Relaxed structures: Pd3Ni

In Pd3Ni, one Ni atom in 8 was replaced by Fe or Co. All runs used one cell of 32 atoms, in which the atoms and the lattice relaxed.

Fe substituting for Ni in Pd3Ni (C2/m), 1 in 8, spin-polarized, relaxed in PBEsol:
32
Lattice="-0.0006 7.5841 -0.0009 -7.5841 0.0006 -0.0009 -1.8953 1.8953 7.6177" pbc="T T T"
Pd -7.583 1.898 0.001
Pd -3.793 1.898 0.007
Pd -5.69 3.792 0.001
Pd -3.792 5.687 0.003
Pd -5.69 7.586 0.006
Pd -1.896 7.584 0.003
Pd -5.693 1.902 1.906
Pd -1.89 1.901 1.906
Fe -7.584 3.793 1.904
Ni -3.792 3.793 1.902
Pd -5.694 5.683 1.905
Pd -1.891 5.682 1.906
Ni -7.585 7.584 1.902
Ni -3.792 7.584 1.902
Pd -7.583 1.897 3.809
Pd -3.792 1.897 3.805
Pd -5.688 3.792 3.809
Pd -1.895 3.792 3.809
Pd -7.585 5.687 3.808
Pd -3.791 5.687 3.804
Pd -5.689 7.585 3.804
Pd -1.895 7.583 3.804
Ni -5.688 1.896 5.718
Ni -1.895 1.895 5.699
Pd -7.583 3.791 5.716
Pd -3.793 3.791 5.719
Ni -5.688 5.688 5.698
Ni -1.896 5.687 5.709
Pd -7.583 7.585 5.718
Pd -3.793 7.585 5.709
Pd -3.791 5.688 7.615
Pd -1.896 7.582 7.615

Fe substituting for Ni in Pd3Ni (C2/m), 1 in 8, spin-polarized, relaxed in r2SCAN:
32
Lattice="-0.0005 7.6811 -0.004 -7.6811 0.0005 -0.004 -1.9164 1.9164 7.6702" pbc="T T T"
Pd -7.68 1.92 -0.005
Pd -3.841 1.921 0.028
Pd -5.761 3.839 -0.005
Pd -5.761 7.682 0.024
Pd -5.775 1.935 1.92
Pd -1.907 1.935 1.913
Fe -7.677 3.837 1.913
Ni -3.846 3.846 1.921
Pd -5.776 5.748 1.909
Pd -1.912 5.752 1.908
Ni -7.686 7.687 1.917
Ni -3.84 7.68 1.912
Pd -3.838 1.917 3.834
Pd -1.917 3.844 3.842
Pd -7.685 5.758 3.838
Pd -3.84 5.756 3.797
Pd -5.758 7.679 3.83
Pd -1.916 7.68 3.797
Pd -7.684 1.92 3.853
Pd -5.76 3.844 3.853
Ni -5.758 1.918 5.749
Ni -1.91 1.913 5.737
Ni -5.754 5.75 5.733
Ni -1.92 5.76 5.74
Pd -3.824 7.664 5.744
Pd -7.679 3.839 5.76
Pd -3.839 3.844 5.758
Pd -7.685 7.68 5.754
Pd -3.834 1.914 7.646
Pd -5.755 7.675 7.642
Pd -3.831 5.759 7.665
Pd -1.918 7.672 7.665

Co substituting for Ni in Pd3Ni (C2/m), 1 in 8, spin-polarized, relaxed in PBEsol:
32
Lattice="-0.0008 7.5774 -0.0007 -7.5772 0.0008 -0.0007 -1.8938 1.8938 7.6153" pbc="T T T"
Pd -1.893 0 0.003
Pd -7.577 1.899 0.002
Pd -3.789 1.896 0.007
Pd -5.687 3.789 0.002
Pd -3.789 5.682 0.002
Pd -5.685 7.579 0.006
Pd -5.69 1.902 1.907
Pd -1.887 1.902 1.905
Co -7.577 3.789 1.904
Ni -3.789 3.789 1.902
Pd -5.691 5.676 1.904
Pd -1.887 5.675 1.903
Ni -7.578 7.578 1.901
Ni -3.789 7.577 1.901
Pd -7.578 1.898 3.807
Pd -3.788 1.895 3.803
Pd -5.686 3.79 3.807
Pd -1.892 3.789 3.806
Pd -7.578 5.681 3.805
Pd -3.788 5.683 3.801
Pd -5.684 7.577 3.803
Pd -1.894 7.576 3.801
Ni -5.683 1.895 5.714
Ni -1.894 1.894 5.709
Pd -7.576 3.788 5.715
Pd -3.789 3.788 5.71
Ni -5.683 5.683 5.708
Ni -1.894 5.683 5.706
Pd -7.577 7.578 5.71
Pd -3.789 7.578 5.707
Pd -3.785 5.682 7.614
Pd -1.894 7.573 7.614

Co substituting for Ni in Pd3Ni (C2/m), 1 in 8, spin-polarized, relaxed in r2SCAN:
32
Lattice="-0.0054 7.6744 -0.0024 -7.6744 0.0054 -0.0024 -1.9175 1.9175 7.6744" pbc="T T T"
Pd -3.837 1.921 0.026
Pd -1.92 3.841 0.008
Pd -0.006 5.754 0.008
Pd -5.761 7.677 0.024
Pd -5.769 1.935 1.92
Pd -1.905 1.923 1.916
Co -7.675 3.841 1.923
Ni -3.842 3.839 1.92
Pd -5.763 5.745 1.913
Pd -1.922 5.757 1.906
Ni -7.679 7.682 1.917
Ni -3.84 7.674 1.918
Pd -3.839 1.923 3.837
Pd -1.92 3.844 3.83
Pd -7.683 5.76 3.827
Pd -3.841 5.756 3.809
Pd -5.762 7.678 3.834
Pd -1.922 7.675 3.809
Pd -7.678 1.921 3.864
Pd -5.755 3.843 3.864
Ni -1.913 1.914 5.74
Ni -5.753 5.752 5.738
Ni -5.757 1.923 5.754
Pd -7.673 3.839 5.761
Pd -3.819 3.865 5.763
Ni -1.924 5.759 5.752
Pd -7.705 7.659 5.761
Pd -3.833 7.667 5.75
Pd -3.837 1.921 7.643
Pd -5.761 7.677 7.64
Pd -9.589 3.838 7.669
Pd -7.672 5.755 7.669
